Relaxed structures: Y2O3

In Y2O3, one Y atom in 12 was replaced by Mn, Ru or Ag. All runs used one cell of 30 atoms, in which the atoms and the lattice relaxed.

Mn substituting for Y in Y2O3 (P-3m1), 1 in 12, spin-polarized, relaxed in r2SCAN (VASP):
{"group": "P31m", "cell": {"a": 6.307, "c": 11.74}, "sites": [["Mn", "1a", 0, 0, 0.1707], ["O", "1a", 0, 0, 0.3255], ["O", "1a", 0, 0, 0.8258], ["O", "2b", "1/3", "2/3", 0.3183], ["O", "2b", "1/3", "2/3", 0.8178], ["O", "3c", 0, 0.309, 0.1772], ["O", "3c", 0, 0.3315, 0.6727], ["O", "3c", 0, 0.6263, 0.9976], ["O", "3c", 0, 0.6659, 0.4939], ["Y", "1a", 0, 0, 0.6258], ["Y", "2b", "1/3", "2/3", 0.1196], ["Y", "2b", "1/3", "2/3", 0.6261], ["Y", "3c", 0, 0.3345, 0.8783], ["Y", "3c", 0, 0.3427, 0.3766]]}

Mn substituting for Y in Y2O3 (P-3m1), 1 in 12, spin-polarized, relaxed in PBEsol (Quantum ESPRESSO):
{"group": "P31m", "cell": {"a": 6.273, "c": 11.61}, "sites": [["Mn", "1a", 0, 0, 0.1707], ["O", "1a", 0, 0, 0.3261], ["O", "1a", 0, 0, 0.8254], ["O", "2b", "1/3", "2/3", 0.318], ["O", "2b", "1/3", "2/3", 0.8178], ["O", "3c", 0, 0.3086, 0.1772], ["O", "3c", 0, 0.3317, 0.6731], ["O", "3c", 0, 0.6265, 0.9977], ["O", "3c", 0, 0.6656, 0.494], ["Y", "1a", 0, 0, 0.6257], ["Y", "2b", "1/3", "2/3", 0.1194], ["Y", "2b", "1/3", "2/3", 0.6257], ["Y", "3c", 0, 0.3344, 0.8782], ["Y", "3c", 0, 0.3426, 0.3766]]}

Ru substituting for Y in Y2O3 (P-3m1), 1 in 12, spin-polarized, relaxed in r2SCAN (VASP):
{"group": "P31m", "cell": {"a": 6.272, "c": 11.724}, "sites": [["O", "1a", 0, 0, 0.1783], ["O", "1a", 0, 0, 0.6043], ["O", "2b", "1/3", "2/3", 0.1735], ["O", "2b", "1/3", "2/3", 0.6907], ["O", "3c", 0, 0.3329, 0.9954], ["O", "3c", 0, 0.3783, 0.5008], ["O", "3c", 0, 0.6756, 0.3227], ["O", "3c", 0, 0.7108, 0.8273], ["Ru", "1a", 0, 0, 0.9059], ["Y", "1a", 0, 0, 0.3862], ["Y", "2b", "1/3", "2/3", 0.3763], ["Y", "2b", "1/3", "2/3", 0.878], ["Y", "3c", 0, 0.6626, 0.6255], ["Y", "3c", 0, 0.673, 0.1246]]}

Ru substituting for Y in Y2O3 (P-3m1), 1 in 12, spin-polarized, relaxed in PBEsol (Quantum ESPRESSO):
{"group": "P31m", "cell": {"a": 6.237, "c": 11.593}, "sites": [["O", "1a", 0, 0, 0.1803], ["O", "1a", 0, 0, 0.6035], ["O", "2b", "1/3", "2/3", 0.1724], ["O", "2b", "1/3", "2/3", 0.6907], ["O", "3c", 0, 0.3278, 0.9953], ["O", "3c", 0, 0.378, 0.5008], ["O", "3c", 0, 0.675, 0.3222], ["O", "3c", 0, 0.7099, 0.8284], ["Ru", "1a", 0, 0, 0.9081], ["Y", "1a", 0, 0, 0.3859], ["Y", "2b", "1/3", "2/3", 0.3759], ["Y", "2b", "1/3", "2/3", 0.8782], ["Y", "3c", 0, 0.6625, 0.6254], ["Y", "3c", 0, 0.6744, 0.1238]]}

Ag substituting for Y in Y2O3 (P-3m1), 1 in 12, spin-polarized, relaxed in r2SCAN (VASP):
{"group": "P31m", "cell": {"a": 6.317, "c": 11.74}, "sites": [["Ag", "1a", 0, 0, 0.9054], ["O", "1a", 0, 0, 0.1664], ["O", "1a", 0, 0, 0.6059], ["O", "2b", "1/3", "2/3", 0.1787], ["O", "2b", "1/3", "2/3", 0.6871], ["O", "3c", 0, 0.3529, 0.9999], ["O", "3c", 0, 0.3774, 0.499], ["O", "3c", 0, 0.6798, 0.3234], ["O", "3c", 0, 0.693, 0.8237], ["Y", "1a", 0, 0, 0.3893], ["Y", "2b", "1/3", "2/3", 0.3767], ["Y", "2b", "1/3", "2/3", 0.8776], ["Y", "3c", 0, 0.6611, 0.6245], ["Y", "3c", 0, 0.6676, 0.1271]]}

Ag substituting for Y in Y2O3 (P-3m1), 1 in 12, spin-polarized, relaxed in PBEsol (Quantum ESPRESSO):
{"group": "P31m", "cell": {"a": 6.287, "c": 11.603}, "sites": [["Ag", "1a", 0, 0, 0.9064], ["O", "1a", 0, 0, 0.1701], ["O", "1a", 0, 0, 0.6048], ["O", "2b", "1/3", "2/3", 0.178], ["O", "2b", "1/3", "2/3", 0.6866], ["O", "3c", 0, 0.3488, 0.0008], ["O", "3c", 0, 0.3772, 0.4989], ["O", "3c", 0, 0.6783, 0.3231], ["O", "3c", 0, 0.6908, 0.8242], ["Y", "1a", 0, 0, 0.3875], ["Y", "2b", "1/3", "2/3", 0.3768], ["Y", "2b", "1/3", "2/3", 0.8773], ["Y", "3c", 0, 0.6612, 0.6243], ["Y", "3c", 0, 0.6686, 0.1267]]}
